Relaxed structures: AlWCN

In AlWCN, every W atom was replaced by Ti or Ta. Each began in the structure of AlWCN, and the atoms and the lattice relaxed within its symmetry.

AlWCN (P3m1), relaxed in r2SCAN (our DFT code):
{"group": "P3m1", "cell": {"a": 3.111, "c": 5.64}, "sites": [["Al", "1a", 0, 0, 0.8824], ["C", "1a", 0, 0, 0.5219], ["N", "1c", "2/3", "1/3", 0.9879], ["W", "1c", "2/3", "1/3", 0.3578]]}

AlWCN (P3m1), relaxed in optB86b-vdW (VASP):
{"group": "P3m1", "cell": {"a": 3.112, "c": 5.671}, "sites": [["Al", "1a", 0, 0, 0.882], ["C", "1a", 0, 0, 0.5233], ["N", "1c", "2/3", "1/3", 0.9883], ["W", "1c", "2/3", "1/3", 0.3564]]}

AlTiCN (P3m1), relaxed in r2SCAN (our DFT code):
{"group": "P3m1", "cell": {"a": 3.47, "c": 4.23}, "sites": [["Al", "1a", 0, 0, 0.9358], ["C", "1a", 0, 0, 0.443], ["N", "1c", "2/3", "1/3", 0.9422], ["Ti", "1c", "2/3", "1/3", 0.429]]}

AlTiCN (P3m1), relaxed in PBEsol (our DFT code):
{"group": "P3m1", "cell": {"a": 3.462, "c": 4.211}, "sites": [["Al", "1a", 0, 0, 0.9359], ["C", "1a", 0, 0, 0.4443], ["N", "1c", "2/3", "1/3", 0.9428], ["Ti", "1c", "2/3", "1/3", 0.427]]}

AlTiCN (P3m1), relaxed in optB86b-vdW (VASP):
{"group": "P3m1", "cell": {"a": 3.469, "c": 4.249}, "sites": [["Al", "1a", 0, 0, 0.9353], ["C", "1a", 0, 0, 0.4455], ["N", "1c", "2/3", "1/3", 0.9438], ["Ti", "1c", "2/3", "1/3", 0.4255]]}

AlTaCN (P3m1), relaxed in PBEsol (our DFT code):
{"group": "P3m1", "cell": {"a": 3.222, "c": 5.518}, "sites": [["Al", "1a", 0, 0, 0.8802], ["C", "1a", 0, 0, 0.5171], ["N", "1c", "2/3", "1/3", 0.9874], ["Ta", "1c", "2/3", "1/3", 0.3653]]}

AlTaCN (P3m1), relaxed in optB86b-vdW (VASP):
{"group": "P3m1", "cell": {"a": 3.234, "c": 5.553}, "sites": [["Al", "1a", 0, 0, 0.8801], ["C", "1a", 0, 0, 0.5185], ["N", "1c", "2/3", "1/3", 0.9862], ["Ta", "1c", "2/3", "1/3", 0.3652]]}

AlTiCN (P3m1), held on the lattice of AlWCN, relaxed in r2SCAN (our DFT code):
{"group": "P3m1", "cell": {"a": 3.111, "c": 5.64}, "sites": [["Al", "1a", 0, 0, 0.8772], ["C", "1a", 0, 0, 0.5111], ["N", "1c", "2/3", "1/3", 0.9969], ["Ti", "1c", "2/3", "1/3", 0.3648]]}

AlTiCN (P3m1), held on the lattice of AlWCN, relaxed in PBEsol (our DFT code):
{"group": "P3m1", "cell": {"a": 3.099, "c": 5.641}, "sites": [["Al", "1a", 0, 0, 0.8766], ["C", "1a", 0, 0, 0.511], ["N", "1c", "2/3", "1/3", 0.9989], ["Ti", "1c", "2/3", "1/3", 0.3635]]}

AlTiCN (P3m1), held on the lattice of AlWCN, relaxed in optB86b-vdW (VASP):
{"group": "P3m1", "cell": {"a": 3.112, "c": 5.671}, "sites": [["Al", "1a", 0, 0, 0.8768], ["C", "1a", 0, 0, 0.5118], ["N", "1c", "2/3", "1/3", 0.9978], ["Ti", "1c", "2/3", "1/3", 0.3635]]}
